Relaxed structures: Al

A uniaxial stress strained pure Al along [111]. Positive strain is tensile. The atoms and the rest of the lattice relaxed, so that the only stress is the imposed one.

Al (Fm-3m), relaxed in PBEsol+D3 (GPAW):
{"group": "Fm-3m", "cell": {"a": 3.994}, "sites": [["Al", "4a", 0, 0, 0]]}

Al (Fm-3m), -1.2% uniaxial strain along [111], relaxed in r2SCAN (our DFT code):
{"group": "R-3m", "cell": {"a": 2.835, "c": 6.835}, "sites": [["Al", "3a", 0, 0, 0]]}

Al (Fm-3m), -1.2% uniaxial strain along [111], relaxed in PBEsol (our DFT code):
{"group": "R-3m", "cell": {"a": 2.849, "c": 6.87}, "sites": [["Al", "3a", 0, 0, 0]]}

Al (Fm-3m), -1.2% uniaxial strain along [111], relaxed in PBEsol+D3 (GPAW):
{"group": "R-3m", "cell": {"a": 2.832, "c": 6.834}, "sites": [["Al", "3a", 0, 0, 0]]}

Al (Fm-3m), -1.2% uniaxial strain along [111], relaxed in OFR2 (VASP):
{"group": "R-3m", "cell": {"a": 2.83, "c": 6.826}, "sites": [["Al", "3a", 0, 0, 0]]}

Al (Fm-3m), -1.2% uniaxial strain along [111], relaxed in LAK (VASP):
{"group": "R-3m", "cell": {"a": 2.828, "c": 6.82}, "sites": [["Al", "3a", 0, 0, 0]]}

Al (Fm-3m), -1.2% uniaxial strain along [111], relaxed in HSE06 (our DFT code):
{"group": "R-3m", "cell": {"a": 2.854, "c": 6.883}, "sites": [["Al", "3a", 0, 0, 0]]}

Al (Fm-3m), -1.2% uniaxial strain along [111], relaxed in WC (SIESTA):
{"group": "R-3m", "cell": {"a": 2.851, "c": 6.877}, "sites": [["Al", "3a", 0, 0, 0]]}

Al (Fm-3m), -2.4% uniaxial strain along [111], relaxed in PBEsol+D3 (GPAW) (doubtful: the k-mesh, or the interpolation on it, may be too coarse):
{"group": "R-3m", "cell": {"a": 2.84, "c": 6.751}, "sites": [["Al", "3a", 0, 0, 0]]}

Al (Fm-3m), -2.4% uniaxial strain along [111], relaxed in OFR2 (VASP) (doubtful: the k-mesh, or the interpolation on it, may be too coarse):
{"group": "R-3m", "cell": {"a": 2.835, "c": 6.743}, "sites": [["Al", "3a", 0, 0, 0]]}

Al (Fm-3m), -2.4% uniaxial strain along [111], relaxed in LAK (VASP) (doubtful: the k-mesh, or the interpolation on it, may be too coarse):
{"group": "R-3m", "cell": {"a": 2.833, "c": 6.737}, "sites": [["Al", "3a", 0, 0, 0]]}

Al (Fm-3m), -2.4% uniaxial strain along [111], relaxed in HSE06 (our DFT code):
{"group": "R-3m", "cell": {"a": 2.867, "c": 6.799}, "sites": [["Al", "3a", 0, 0, 0]]}

Al (Fm-3m), -2.4% uniaxial strain along [111], relaxed in WC (SIESTA) (doubtful: the k-mesh, or the interpolation on it, may be too coarse):
{"group": "R-3m", "cell": {"a": 2.857, "c": 6.794}, "sites": [["Al", "3a", 0, 0, 0]]}

Al (Fm-3m), -3.6% uniaxial strain along [111], relaxed in PBEsol+D3 (GPAW) (doubtful: the k-mesh, or the interpolation on it, may be too coarse):
{"group": "R-3m", "cell": {"a": 2.85, "c": 6.668}, "sites": [["Al", "3a", 0, 0, 0]]}

Al (Fm-3m), -3.6% uniaxial strain along [111], relaxed in OFR2 (VASP) (doubtful: the k-mesh, or the interpolation on it, may be too coarse):
{"group": "R-3m", "cell": {"a": 2.843, "c": 6.66}, "sites": [["Al", "3a", 0, 0, 0]]}

Al (Fm-3m), -3.6% uniaxial strain along [111], relaxed in LAK (VASP) (doubtful: the k-mesh, or the interpolation on it, may be too coarse):
{"group": "R-3m", "cell": {"a": 2.841, "c": 6.654}, "sites": [["Al", "3a", 0, 0, 0]]}

Al (Fm-3m), -3.6% uniaxial strain along [111], relaxed in HSE06 (our DFT code):
{"group": "R-3m", "cell": {"a": 2.883, "c": 6.716}, "sites": [["Al", "3a", 0, 0, 0]]}

Al (Fm-3m), -3.6% uniaxial strain along [111], relaxed in WC (SIESTA) (doubtful: the k-mesh, or the interpolation on it, may be too coarse):
{"group": "R-3m", "cell": {"a": 2.866, "c": 6.71}, "sites": [["Al", "3a", 0, 0, 0]]}

Al (Fm-3m), -3.6% uniaxial strain along [111], other dimensions held, relaxed in r2SCAN (our DFT code):
{"group": "R-3m", "cell": {"a": 2.824, "c": 6.669}, "sites": [["Al", "3a", 0, 0, 0]]}

Al (Fm-3m), -3.6% uniaxial strain along [111], other dimensions held, relaxed in PBEsol (our DFT code):
{"group": "R-3m", "cell": {"a": 2.839, "c": 6.703}, "sites": [["Al", "3a", 0, 0, 0]]}

Al (Fm-3m), -3.6% uniaxial strain along [111], other dimensions held, relaxed in PBEsol+D3 (GPAW):
{"group": "R-3m", "cell": {"a": 2.824, "c": 6.668}, "sites": [["Al", "3a", 0, 0, 0]]}

Al (Fm-3m), -3.6% uniaxial strain along [111], other dimensions held, relaxed in OFR2 (VASP):
{"group": "R-3m", "cell": {"a": 2.82, "c": 6.66}, "sites": [["Al", "3a", 0, 0, 0]]}

Al (Fm-3m), -3.6% uniaxial strain along [111], other dimensions held, relaxed in LAK (VASP):
{"group": "R-3m", "cell": {"a": 2.818, "c": 6.654}, "sites": [["Al", "3a", 0, 0, 0]]}

Al (Fm-3m), -3.6% uniaxial strain along [111], other dimensions held, relaxed in HSE06 (our DFT code):
{"group": "R-3m", "cell": {"a": 2.844, "c": 6.716}, "sites": [["Al", "3a", 0, 0, 0]]}

Al (Fm-3m), -3.6% uniaxial strain along [111], other dimensions held, relaxed in WC (SIESTA):
{"group": "R-3m", "cell": {"a": 2.842, "c": 6.71}, "sites": [["Al", "3a", 0, 0, 0]]}
